Orthorhombic Fe5Pt4Co from first principles

This crystal was modelled from Fe5Pt4Ni (Pmmm) by replacing Ni by Co.

PBEsol: plane-wave DFT (Quantum ESPRESSO), gave the structure
MACE-MPA-0: machine-learned potential, relaxed for itself
r2SCAN: meta-GGA DFT (VASP), at the PBEsol geometry

Computing times, on virtual CPUs of a shared Intel Xeon server
Method | k-points | One run
PBEsol (Quantum ESPRESSO) | 13×9×3 | 8.3 min on 16 CPUs
r2SCAN (VASP) | 13×9×3 | not given
MACE-MPA-0 | n/a | under 1 s on 1 CPU
One run is the wall time to compute the 10-atom cell from scratch, at fixed geometry with those k-points, plus any analysis of its bands, orbitals and charges, which differs between methods.

The density of states is a broadened average over interpolated bands, and can be 20% or more from the value at the Fermi level itself. The spins were started parallel, and another order may lie lower.

Formation energy (eV/atom): PBEsol gives −0.156, MACE-MPA-0 gives −0.175
Spin moment per atom (μB): PBEsol gives 1.71, r2SCAN gives 1.85
Volume per atom (Å³): PBEsol gives 12.92, MACE-MPA-0 gives 13.59
Bulk modulus (GPa): MACE-MPA-0 gives 198
Density of states at E_F (states/eV per atom): PBEsol gives 0.78, r2SCAN gives 0.72

It has no band gap in PBEsol.

At 0 K, MACE-MPA-0 finds no imaginary vibration in a supercell of 80 atoms.

The crystal is orthorhombic (Pmmm). Its primitive cell in POSCAR format:
Fe5Pt4Co
1.0
2.6641 0 0
0 3.6505 0
0 0 13.2852
Fe Co Pt
5 1 4
Direct
0 0 0
0 0 0.2053
0 0 0.7947
0 0 0.4103
0 0 0.5897
0.5 0.5 0.5
0.5 0.5 0.1019
0.5 0.5 0.8981
0.5 0.5 0.3077
0.5 0.5 0.6923